Relaxed structures: CdHgSeTe

In CdHgSeTe, every Cd atom was replaced by Mg, Zn or Pb. Each began in the structure of CdHgSeTe, and the atoms and the lattice relaxed within its symmetry.

MgHgSeTe (P3m1), relaxed in PBEsol (GPAW):
{"group": "P3m1", "cell": {"a": 4.446, "c": 7.214}, "sites": [["Hg", "1b", "1/3", "2/3", 0.4884], ["Mg", "1a", 0, 0, 0.015], ["Se", "1a", 0, 0, 0.3714], ["Te", "1b", "1/3", "2/3", 0.8769]]}

ZnHgSeTe (P3m1), relaxed in PBEsol (GPAW):
{"group": "P3m1", "cell": {"a": 4.304, "c": 7.059}, "sites": [["Hg", "1b", "1/3", "2/3", 0.4943], ["Se", "1a", 0, 0, 0.3569], ["Te", "1b", "1/3", "2/3", 0.8892], ["Zn", "1a", 0, 0, 0.0114]]}

ZnHgSeTe (P3m1), relaxed in PBE (CP2K):
{"group": "P3m1", "cell": {"a": 4.407, "c": 7.218}, "sites": [["Hg", "1b", "1/3", "2/3", 0.493], ["Se", "1a", 0, 0, 0.3572], ["Te", "1b", "1/3", "2/3", 0.8893], ["Zn", "1a", 0, 0, 0.0123]]}

PbHgSeTe (P3m1), unstable to distortion according to a learned potential, relaxed in PBEsol (GPAW):
{"group": "P3m1", "cell": {"a": 4.374, "c": 8.634}, "sites": [["Hg", "1b", "1/3", "2/3", 0.4932], ["Pb", "1a", 0, 0, 0.0235], ["Se", "1a", 0, 0, 0.4029], ["Te", "1b", "1/3", "2/3", 0.8322]]}

PbHgSeTe (P3m1), unstable to distortion according to a learned potential, relaxed in PBE (CP2K):
{"group": "P3m1", "cell": {"a": 4.478, "c": 8.923}, "sites": [["Hg", "1b", "1/3", "2/3", 0.4913], ["Pb", "1a", 0, 0, 0.0206], ["Se", "1a", 0, 0, 0.4059], ["Te", "1b", "1/3", "2/3", 0.8339]]}

ZnHgSeTe (P3m1), held on the lattice of CdHgSeTe, relaxed in PBEsol (GPAW):
{"group": "P3m1", "cell": {"a": 4.46, "c": 7.29}, "sites": [["Hg", "1b", "1/3", "2/3", 0.4921], ["Se", "1a", 0, 0, 0.3574], ["Te", "1b", "1/3", "2/3", 0.8891], ["Zn", "1a", 0, 0, 0.0131]]}

ZnHgSeTe (P3m1), held on the lattice of CdHgSeTe, relaxed in r2SCAN (VASP):
{"group": "P3m1", "cell": {"a": 4.508, "c": 7.368}, "sites": [["Hg", "1b", "1/3", "2/3", 0.4925], ["Se", "1a", 0, 0, 0.3561], ["Te", "1b", "1/3", "2/3", 0.889], ["Zn", "1a", 0, 0, 0.0141]]}

ZnHgSeTe (P3m1), held on the lattice of CdHgSeTe, relaxed in PBE (CP2K):
{"group": "P3m1", "cell": {"a": 4.571, "c": 7.463}, "sites": [["Hg", "1b", "1/3", "2/3", 0.4916], ["Se", "1a", 0, 0, 0.3569], ["Te", "1b", "1/3", "2/3", 0.8894], ["Zn", "1a", 0, 0, 0.0139]]}
